Relaxed structures: Hg4Zn3Se2Te5

In Hg4Zn3Se2Te5, every Zn atom was replaced by Be, Mg or Cd. Each began in the structure of Hg4Zn3Se2Te5, and the atoms and the lattice relaxed within its symmetry.

Hg4Zn3Se2Te5 (R3m), relaxed in SOGGA (VASP):
{"group": "R3m", "cell": {"a": 4.37, "c": 75.313}, "sites": [["Hg", "3a", 0, 0, 0.0027], ["Hg", "3a", 0, 0, 0.1405], ["Hg", "3a", 0, 0, 0.5719], ["Hg", "3a", 0, 0, 0.8587], ["Se", "3a", 0, 0, 0.7495], ["Se", "3a", 0, 0, 0.8934], ["Te", "3a", 0, 0, 0.0395], ["Te", "3a", 0, 0, 0.1771], ["Te", "3a", 0, 0, 0.3211], ["Te", "3a", 0, 0, 0.4589], ["Te", "3a", 0, 0, 0.609], ["Zn", "3a", 0, 0, 0.2864], ["Zn", "3a", 0, 0, 0.4242], ["Zn", "3a", 0, 0, 0.7171]]}

Hg4Be3Se2Te5 (R3m), unstable to distortion according to a learned potential, relaxed in PBEsol (VASP):
{"group": "R3m", "cell": {"a": 4.234, "c": 74.306}, "sites": [["Be", "3a", 0, 0, 0.2821], ["Be", "3a", 0, 0, 0.5778], ["Be", "3a", 0, 0, 0.7119], ["Hg", "3a", 0, 0, 0.1409], ["Hg", "3a", 0, 0, 0.4253], ["Hg", "3a", 0, 0, 0.8617], ["Hg", "3a", 0, 0, 0.9955], ["Se", "3a", 0, 0, 0.106], ["Se", "3a", 0, 0, 0.2523], ["Te", "3a", 0, 0, 0.3878], ["Te", "3a", 0, 0, 0.5456], ["Te", "3a", 0, 0, 0.6795], ["Te", "3a", 0, 0, 0.8249], ["Te", "3a", 0, 0, 0.9585]]}

Hg4Be3Se2Te5 (R3m), unstable to distortion according to a learned potential, relaxed in SOGGA (VASP):
{"group": "R3m", "cell": {"a": 4.212, "c": 74.057}, "sites": [["Be", "3a", 0, 0, 0.2822], ["Be", "3a", 0, 0, 0.5779], ["Be", "3a", 0, 0, 0.7119], ["Hg", "3a", 0, 0, 0.1408], ["Hg", "3a", 0, 0, 0.4252], ["Hg", "3a", 0, 0, 0.8617], ["Hg", "3a", 0, 0, 0.9955], ["Se", "3a", 0, 0, 0.106], ["Se", "3a", 0, 0, 0.2523], ["Te", "3a", 0, 0, 0.3878], ["Te", "3a", 0, 0, 0.5456], ["Te", "3a", 0, 0, 0.6795], ["Te", "3a", 0, 0, 0.825], ["Te", "3a", 0, 0, 0.9585]]}

Hg4Mg3Se2Te5 (R3m), relaxed in PBEsol (VASP):
{"group": "R3m", "cell": {"a": 4.51, "c": 76.774}, "sites": [["Hg", "3a", 0, 0, 0.1418], ["Hg", "3a", 0, 0, 0.4304], ["Hg", "3a", 0, 0, 0.8581], ["Hg", "3a", 0, 0, 0.9984], ["Mg", "3a", 0, 0, 0.2828], ["Mg", "3a", 0, 0, 0.5744], ["Mg", "3a", 0, 0, 0.7147], ["Se", "3a", 0, 0, 0.1072], ["Se", "3a", 0, 0, 0.2492], ["Te", "3a", 0, 0, 0.3934], ["Te", "3a", 0, 0, 0.538], ["Te", "3a", 0, 0, 0.6783], ["Te", "3a", 0, 0, 0.8216], ["Te", "3a", 0, 0, 0.9617]]}

Hg4Mg3Se2Te5 (R3m), relaxed in SOGGA (VASP):
{"group": "R3m", "cell": {"a": 4.493, "c": 76.466}, "sites": [["Hg", "3a", 0, 0, 0.0016], ["Hg", "3a", 0, 0, 0.142], ["Hg", "3a", 0, 0, 0.5694], ["Hg", "3a", 0, 0, 0.8582], ["Mg", "3a", 0, 0, 0.2853], ["Mg", "3a", 0, 0, 0.4256], ["Mg", "3a", 0, 0, 0.7173], ["Se", "3a", 0, 0, 0.751], ["Se", "3a", 0, 0, 0.8928], ["Te", "3a", 0, 0, 0.0382], ["Te", "3a", 0, 0, 0.1784], ["Te", "3a", 0, 0, 0.3218], ["Te", "3a", 0, 0, 0.4621], ["Te", "3a", 0, 0, 0.6064]]}

Hg4Cd3Se2Te5 (R3m), relaxed in PBEsol (VASP):
{"group": "R3m", "cell": {"a": 4.528, "c": 77.456}, "sites": [["Cd", "3a", 0, 0, 0.2834], ["Cd", "3a", 0, 0, 0.5733], ["Cd", "3a", 0, 0, 0.7148], ["Hg", "3a", 0, 0, 0.1416], ["Hg", "3a", 0, 0, 0.4307], ["Hg", "3a", 0, 0, 0.8573], ["Hg", "3a", 0, 0, 0.999], ["Se", "3a", 0, 0, 0.1073], ["Se", "3a", 0, 0, 0.2492], ["Te", "3a", 0, 0, 0.3942], ["Te", "3a", 0, 0, 0.5369], ["Te", "3a", 0, 0, 0.6786], ["Te", "3a", 0, 0, 0.8211], ["Te", "3a", 0, 0, 0.9627]]}

Hg4Cd3Se2Te5 (R3m), relaxed in SOGGA (VASP):
{"group": "R3m", "cell": {"a": 4.508, "c": 77.119}, "sites": [["Cd", "3a", 0, 0, 0.2852], ["Cd", "3a", 0, 0, 0.4267], ["Cd", "3a", 0, 0, 0.7167], ["Hg", "3a", 0, 0, 0.001], ["Hg", "3a", 0, 0, 0.1428], ["Hg", "3a", 0, 0, 0.5692], ["Hg", "3a", 0, 0, 0.8584], ["Se", "3a", 0, 0, 0.7508], ["Se", "3a", 0, 0, 0.8927], ["Te", "3a", 0, 0, 0.0373], ["Te", "3a", 0, 0, 0.1789], ["Te", "3a", 0, 0, 0.3214], ["Te", "3a", 0, 0, 0.4632], ["Te", "3a", 0, 0, 0.6058]]}

Hg4Cd3Se2Te5 (R3m), held on the lattice of Hg4Zn3Se2Te5, relaxed in r2SCAN (VASP):
{"group": "R3m", "cell": {"a": 4.423, "c": 76.294}, "sites": [["Cd", "3a", 0, 0, 0.2831], ["Cd", "3a", 0, 0, 0.5734], ["Cd", "3a", 0, 0, 0.7148], ["Hg", "3a", 0, 0, 0.1414], ["Hg", "3a", 0, 0, 0.4309], ["Hg", "3a", 0, 0, 0.8571], ["Hg", "3a", 0, 0, 0.9988], ["Se", "3a", 0, 0, 0.1072], ["Se", "3a", 0, 0, 0.2491], ["Te", "3a", 0, 0, 0.3945], ["Te", "3a", 0, 0, 0.5372], ["Te", "3a", 0, 0, 0.6788], ["Te", "3a", 0, 0, 0.8212], ["Te", "3a", 0, 0, 0.9627]]}

Hg4Cd3Se2Te5 (R3m), held on the lattice of Hg4Zn3Se2Te5, relaxed in PBEsol (VASP):
{"group": "R3m", "cell": {"a": 4.391, "c": 75.641}, "sites": [["Cd", "3a", 0, 0, 0.2852], ["Cd", "3a", 0, 0, 0.4265], ["Cd", "3a", 0, 0, 0.7169], ["Hg", "3a", 0, 0, 0.0012], ["Hg", "3a", 0, 0, 0.1428], ["Hg", "3a", 0, 0, 0.5691], ["Hg", "3a", 0, 0, 0.8587], ["Se", "3a", 0, 0, 0.751], ["Se", "3a", 0, 0, 0.8929], ["Te", "3a", 0, 0, 0.0373], ["Te", "3a", 0, 0, 0.1788], ["Te", "3a", 0, 0, 0.3212], ["Te", "3a", 0, 0, 0.4628], ["Te", "3a", 0, 0, 0.6056]]}

Hg4Cd3Se2Te5 (R3m), held on the lattice of Hg4Zn3Se2Te5, relaxed in SOGGA (VASP):
{"group": "R3m", "cell": {"a": 4.37, "c": 75.309}, "sites": [["Cd", "3a", 0, 0, 0.283], ["Cd", "3a", 0, 0, 0.5736], ["Cd", "3a", 0, 0, 0.7148], ["Hg", "3a", 0, 0, 0.1413], ["Hg", "3a", 0, 0, 0.431], ["Hg", "3a", 0, 0, 0.8572], ["Hg", "3a", 0, 0, 0.9988], ["Se", "3a", 0, 0, 0.1071], ["Se", "3a", 0, 0, 0.2489], ["Te", "3a", 0, 0, 0.3945], ["Te", "3a", 0, 0, 0.5372], ["Te", "3a", 0, 0, 0.6788], ["Te", "3a", 0, 0, 0.8212], ["Te", "3a", 0, 0, 0.9627]]}
